Relaxed structures: Rh3PtGa2

Biaxial strain was applied to Rh3PtGa2 in the (001) plane. Positive strain is tensile. Indices refer to the conventional cell of the ordered crystal (P2/m). The atoms and the rest of the lattice relaxed, so that the only stress is the imposed one.

Rh3PtGa2 (P2/m), relaxed in HSE06:
{"group": "P2/m", "cell": {"a": 4.506, "b": 2.854, "c": 6.542, "beta": 98.65}, "sites": [["Ga", "2n", 0.2114, 0.5, 0.3213], ["Pt", "1e", 0.5, 0.5, 0], ["Rh", "1a", 0, 0, 0], ["Rh", "2m", 0.2744, 0, 0.6461]]}

Rh3PtGa2 (P2/m), relaxed in HISS:
{"group": "P2/m", "cell": {"a": 4.479, "b": 2.85, "c": 6.512, "beta": 98.63}, "sites": [["Ga", "2n", 0.2109, 0.5, 0.3213], ["Pt", "1e", 0.5, 0.5, 0], ["Rh", "1a", 0, 0, 0], ["Rh", "2m", 0.2743, 0, 0.6454]]}

Rh3PtGa2 (P2/m), +1% biaxial strain in the (001) plane, relaxed in r2SCAN:
{"group": "P2/m", "cell": {"a": 4.582, "b": 2.88, "c": 6.499, "beta": 98.84}, "sites": [["Ga", "2n", 0.213, 0.5, 0.3209], ["Pt", "1e", 0.5, 0.5, 0], ["Rh", "1a", 0, 0, 0], ["Rh", "2m", 0.2731, 0, 0.6463]]}

Rh3PtGa2 (P2/m), +1% biaxial strain in the (001) plane, relaxed in PBEsol:
{"group": "P2/m", "cell": {"a": 4.565, "b": 2.862, "c": 6.484, "beta": 99.03}, "sites": [["Ga", "2n", 0.2135, 0.5, 0.3212], ["Pt", "1e", 0.5, 0.5, 0], ["Rh", "1a", 0, 0, 0], ["Rh", "2m", 0.2732, 0, 0.6479]]}

Rh3PtGa2 (P2/m), +1% biaxial strain in the (001) plane, relaxed in HSE06:
{"group": "P2/m", "cell": {"a": 4.551, "b": 2.882, "c": 6.492, "beta": 98.83}, "sites": [["Ga", "2n", 0.2114, 0.5, 0.321], ["Pt", "1e", 0.5, 0.5, 0], ["Rh", "1a", 0, 0, 0], ["Rh", "2m", 0.2737, 0, 0.6457]]}

Rh3PtGa2 (P2/m), +1% biaxial strain in the (001) plane, relaxed in HISS:
{"group": "P2/m", "cell": {"a": 4.524, "b": 2.878, "c": 6.462, "beta": 98.78}, "sites": [["Ga", "2n", 0.2107, 0.5, 0.3209], ["Pt", "1e", 0.5, 0.5, 0], ["Rh", "1a", 0, 0, 0], ["Rh", "2m", 0.2736, 0, 0.645]]}

Rh3PtGa2 (P2/m), +2% biaxial strain in the (001) plane, relaxed in r2SCAN:
{"group": "P2/m", "cell": {"a": 4.627, "b": 2.908, "c": 6.449, "beta": 99.03}, "sites": [["Ga", "2n", 0.2132, 0.5, 0.3205], ["Pt", "1e", 0.5, 0.5, 0], ["Rh", "1a", 0, 0, 0], ["Rh", "2m", 0.2721, 0, 0.6459]]}

Rh3PtGa2 (P2/m), +2% biaxial strain in the (001) plane, relaxed in PBEsol:
{"group": "P2/m", "cell": {"a": 4.61, "b": 2.891, "c": 6.435, "beta": 99.24}, "sites": [["Ga", "2n", 0.2138, 0.5, 0.3209], ["Pt", "1e", 0.5, 0.5, 0], ["Rh", "1a", 0, 0, 0], ["Rh", "2m", 0.2722, 0, 0.6475]]}

Rh3PtGa2 (P2/m), +2% biaxial strain in the (001) plane, relaxed in HSE06:
{"group": "P2/m", "cell": {"a": 4.596, "b": 2.911, "c": 6.441, "beta": 99.01}, "sites": [["Ga", "2n", 0.2113, 0.5, 0.3206], ["Pt", "1e", 0.5, 0.5, 0], ["Rh", "1a", 0, 0, 0], ["Rh", "2m", 0.2732, 0, 0.6455]]}

Rh3PtGa2 (P2/m), +2% biaxial strain in the (001) plane, relaxed in HISS:
{"group": "P2/m", "cell": {"a": 4.568, "b": 2.907, "c": 6.409, "beta": 98.95}, "sites": [["Ga", "2n", 0.2103, 0.5, 0.3204], ["Pt", "1e", 0.5, 0.5, 0], ["Rh", "1a", 0, 0, 0], ["Rh", "2m", 0.273, 0, 0.6447]]}

Rh3PtGa2 (P2/m), +3% biaxial strain in the (001) plane, relaxed in r2SCAN:
{"group": "P2/m", "cell": {"a": 4.672, "b": 2.937, "c": 6.399, "beta": 99.22}, "sites": [["Ga", "2n", 0.2134, 0.5, 0.3202], ["Pt", "1e", 0.5, 0.5, 0], ["Rh", "1a", 0, 0, 0], ["Rh", "2m", 0.2712, 0, 0.6455]]}

Rh3PtGa2 (P2/m), +3% biaxial strain in the (001) plane, relaxed in PBEsol:
{"group": "P2/m", "cell": {"a": 4.656, "b": 2.919, "c": 6.386, "beta": 99.45}, "sites": [["Ga", "2n", 0.2142, 0.5, 0.3205], ["Pt", "1e", 0.5, 0.5, 0], ["Rh", "1a", 0, 0, 0], ["Rh", "2m", 0.2711, 0, 0.6472]]}

Rh3PtGa2 (P2/m), +3% biaxial strain in the (001) plane, relaxed in HSE06:
{"group": "P2/m", "cell": {"a": 4.641, "b": 2.939, "c": 6.39, "beta": 99.22}, "sites": [["Ga", "2n", 0.2111, 0.5, 0.3202], ["Pt", "1e", 0.5, 0.5, 0], ["Rh", "1a", 0, 0, 0], ["Rh", "2m", 0.2726, 0, 0.6452]]}

Rh3PtGa2 (P2/m), +3% biaxial strain in the (001) plane, relaxed in HISS:
{"group": "P2/m", "cell": {"a": 4.613, "b": 2.935, "c": 6.356, "beta": 99.07}, "sites": [["Ga", "2n", 0.2098, 0.5, 0.3198], ["Pt", "1e", 0.5, 0.5, 0], ["Rh", "1a", 0, 0, 0], ["Rh", "2m", 0.2725, 0, 0.6442]]}

Rh3PtGa2 (P2/m), +3% biaxial strain in the (001) plane, other dimensions held, relaxed in r2SCAN:
{"group": "P2/m", "cell": {"a": 4.672, "b": 2.937, "c": 6.555, "beta": 98.89}, "sites": [["Ga", "2n", 0.2126, 0.5, 0.3202], ["Pt", "1e", 0.5, 0.5, 0], ["Rh", "1a", 0, 0, 0], ["Rh", "2m", 0.2715, 0, 0.6455]]}

Rh3PtGa2 (P2/m), +3% biaxial strain in the (001) plane, other dimensions held, relaxed in PBEsol:
{"group": "P2/m", "cell": {"a": 4.656, "b": 2.919, "c": 6.538, "beta": 99.08}, "sites": [["Ga", "2n", 0.2132, 0.5, 0.3206], ["Pt", "1e", 0.5, 0.5, 0], ["Rh", "1a", 0, 0, 0], ["Rh", "2m", 0.2718, 0, 0.6476]]}

Rh3PtGa2 (P2/m), +3% biaxial strain in the (001) plane, other dimensions held, relaxed in HSE06:
{"group": "P2/m", "cell": {"a": 4.641, "b": 2.939, "c": 6.546, "beta": 98.92}, "sites": [["Ga", "2n", 0.2107, 0.5, 0.3202], ["Pt", "1e", 0.5, 0.5, 0], ["Rh", "1a", 0, 0, 0], ["Rh", "2m", 0.2724, 0, 0.645]]}

Rh3PtGa2 (P2/m), +3% biaxial strain in the (001) plane, other dimensions held, relaxed in HISS:
{"group": "P2/m", "cell": {"a": 4.613, "b": 2.935, "c": 6.517, "beta": 98.88}, "sites": [["Ga", "2n", 0.2098, 0.5, 0.3199], ["Pt", "1e", 0.5, 0.5, 0], ["Rh", "1a", 0, 0, 0], ["Rh", "2m", 0.272, 0, 0.6441]]}
